Relaxed structures: CaBiBO4

In CaBiBO4, a fraction x of the B atoms was replaced by Al. Every composition used one cell of 14 atoms with 2 of these sites, and the atoms and the lattice relaxed.

CaBiBO4 (C2/m), relaxed in PBEsol+D3 (SIESTA):
{"group": "C2/m", "cell": {"a": 10.197, "b": 5.033, "c": 7.14, "beta": 110.79}, "sites": [["B", "4i", 0.1009, 0, 0.6871], ["Bi", "4i", 0.0325, 0.5, 0.275], ["Ca", "4i", 0.1909, 0, 0.1207], ["O", "4i", 0.0057, 0, 0.7933], ["O", "4i", 0.1417, 0.5, 0.0218], ["O", "8j", 0.1428, 0.2428, 0.6409]]}

Ca2Bi2AlBO8 (Cm), unstable to distortion according to a learned potential, relaxed in PBEsol (our DFT code):
{"group": "Cm", "cell": {"a": 10.139, "b": 5.271, "c": 7.908, "beta": 114.38}, "sites": [["Al", "2a", 0.1319, 0, 0.7229], ["B", "2a", 0.4047, 0.5, 0.2909], ["Bi", "2a", 0.0556, 0.5, 0.3705], ["Bi", "2a", 0.4507, 0, 0.761], ["Ca", "2a", 0.187, 0, 0.1314], ["Ca", "2a", 0.3064, 0.5, 0.886], ["O", "2a", 0.1349, 0.5, 0.9995], ["O", "2a", 0.3099, 0, 0.9193], ["O", "2a", 0.4937, 0.5, 0.1973], ["O", "2a", 0.499, 0.5, 0.8124], ["O", "4b", 0.1496, 0.2718, 0.6171], ["O", "4b", 0.3635, 0.2673, 0.3373]]}

Ca2Bi2AlBO8 (Cm), unstable to distortion according to a learned potential, relaxed in PBEsol+D3 (SIESTA):
{"group": "Cm", "cell": {"a": 10.05, "b": 5.21, "c": 7.574, "beta": 115.58}, "sites": [["Al", "2a", 0.1261, 0, 0.7113], ["B", "2a", 0.4045, 0.5, 0.3083], ["Bi", "2a", 0.0596, 0.5, 0.3417], ["Bi", "2a", 0.4276, 0, 0.7329], ["Ca", "2a", 0.1841, 0, 0.1309], ["Ca", "2a", 0.3024, 0.5, 0.8919], ["O", "2a", 0.1269, 0.5, 0.0061], ["O", "2a", 0.3077, 0, 0.9329], ["O", "2a", 0.4915, 0.5, 0.8006], ["O", "2a", 0.4946, 0.5, 0.21], ["O", "4b", 0.1727, 0.263, 0.6089], ["O", "4b", 0.3649, 0.264, 0.3577]]}

CaBiAlO4 (C2/m), unstable to distortion according to a learned potential, relaxed in PBEsol (our DFT code) (doubtful: two programs disagree under PBEsol):
{"group": "C2/m", "cell": {"a": 11.289, "b": 5.641, "c": 7.832, "beta": 119.42}, "sites": [["Al", "4i", 0.1555, 0, 0.7665], ["Bi", "4i", 0.0215, 0.5, 0.7263], ["Ca", "4i", 0.1665, 0, 0.1645], ["O", "4i", 0.0283, 0, 0.8343], ["O", "4i", 0.1788, 0.5, 0.0237], ["O", "8j", 0.1428, 0.2715, 0.6488]]}
